Crystal record: Pt3S2SeOTe2 (Cm)

This crystal was built from Pt3S2Se2Te2 (Cm; itself made from PtSe2 by substitution) by replacing 50% of the Se by O in an ordered pattern.

How was it computed?
Our DFT code relaxed the cell in PBEsol, with our DFT code's soft PAW datasets, plane waves to 420 eV, Gaussian smearing of 0.1 eV. A copy was also relaxed with r2SCAN (our DFT code).

Computing times, on virtual CPUs of a shared Intel Xeon server
Method | k-points | One run
PBEsol (our DFT code) | 8×6×8 | 3.8 min on 1 CPU
r2SCAN (our DFT code) | 8×6×8 | 3.5 min on 1 CPU
HSE06 (VASP) | 10×8×10 | not given
One run is the wall time to compute the 9-atom cell from scratch, at fixed geometry with those k-points, plus any analysis of its bands, orbitals and charges, which differs between methods. HSE06 (VASP) takes its exact exchange from every second k-point along each axis.

Spin-orbit coupling is left out of the properties listed below, though the crystal holds Pt and Te. The formation energy's elemental references include the S8 molecule.

Where are the atoms?
data_Pt3S2SeOTe2
_symmetry_space_group_name_H-M 'Cm'
_symmetry_Int_Tables_number 8
_cell_length_a 19.08
_cell_length_b 3.704
_cell_length_c 4.935
_cell_angle_alpha 90
_cell_angle_beta 90.13
_cell_angle_gamma 90
loop_
_atom_site_label
_atom_site_fract_x
_atom_site_fract_y
_atom_site_fract_z
S1 0.89 0 0.7715
S2 0.7845 0 0.2357
O1 0.4412 0 0.2145
Se1 0.1069 0 0.2732
Te1 0.2283 0 0.7147
Te2 0.5483 0 0.7462
Pt1 0.991 0 0.0287
Pt2 0.3409 0 0.0064
Pt3 0.6688 0 0.0092

What does the calculation predict?
Band gap (eV): PBEsol gives 0.00, r2SCAN gives 0.19
Formation energy (eV/atom): PBEsol gives −0.339, r2SCAN gives −0.367
Volume per atom (Å³): PBEsol gives 19.38, r2SCAN gives 21.75
Bulk modulus (GPa): PBEsol gives 51, r2SCAN gives 33

It has no band gap in PBEsol. The hybrid HSE06 in our DFT code has no result, as it relaxes the crystal to another structure. The hybrid HSE12s in our DFT code has no result, as it relaxes the crystal to another structure.

What is known of its stability?
At 0 K, PBEsol finds no imaginary vibration at the zone centre. Its PBEsol energy of mixing from Pt3S2Se2Te2 and Pt3S2O2Te2 in the Cm structure is +15 meV/atom.